Relaxed structures: Pt2NCl

In Pt2NCl, every Pt atom was replaced by Ni, Pd, Sn or Pb. Each began in the structure of Pt2NCl, and the atoms and the lattice relaxed within its symmetry.

Pt2NCl (P-4m2), relaxed in LDA (SIESTA):
{"group": "P-4m2", "cell": {"a": 2.983, "c": 6.589}, "sites": [["Cl", "1d", 0, 0, 0.5], ["N", "1a", 0, 0, 0], ["Pt", "2g", 0, 0.5, 0.8004]]}

Ni2NCl (P-4m2), unstable to distortion according to a learned potential, relaxed in LDA (SIESTA):
{"group": "P-4m2", "cell": {"a": 2.873, "c": 5.785}, "sites": [["Cl", "1d", 0, 0, 0.5], ["N", "1a", 0, 0, 0], ["Ni", "2g", 0, 0.5, 0.8042]]}

Pd2NCl (P-4m2), relaxed in LDA (SIESTA):
{"group": "P-4m2", "cell": {"a": 2.998, "c": 6.461}, "sites": [["Cl", "1d", 0, 0, 0.5], ["N", "1a", 0, 0, 0], ["Pd", "2g", 0, 0.5, 0.7989]]}

Sn2NCl (P-4m2), unstable to distortion according to a learned potential, relaxed in LDA (SIESTA):
{"group": "P-4m2", "cell": {"a": 3.317, "c": 7.575}, "sites": [["Cl", "1d", 0, 0, 0.5], ["N", "1a", 0, 0, 0], ["Sn", "2g", 0, 0.5, 0.8103]]}

Pb2NCl (P-4m2), unstable to distortion according to a learned potential, relaxed in LDA (SIESTA):
{"group": "P-4m2", "cell": {"a": 3.592, "c": 7.704}, "sites": [["Cl", "1d", 0, 0, 0.5], ["N", "1a", 0, 0, 0], ["Pb", "2g", 0, 0.5, 0.8084]]}

Pd2NCl (P-4m2), held on the lattice of Pt2NCl, relaxed in PBEsol (VASP):
{"group": "P-4m2", "cell": {"a": 3.029, "c": 6.542}, "sites": [["Cl", "1d", 0, 0, 0.5], ["N", "1a", 0, 0, 0], ["Pd", "2g", 0, 0.5, 0.8003]]}

Pd2NCl (P-4m2), held on the lattice of Pt2NCl, relaxed in LDA (SIESTA):
{"group": "P-4m2", "cell": {"a": 2.98, "c": 6.599}, "sites": [["Cl", "1d", 0, 0, 0.5], ["N", "1a", 0, 0, 0], ["Pd", "2g", 0, 0.5, 0.8005]]}
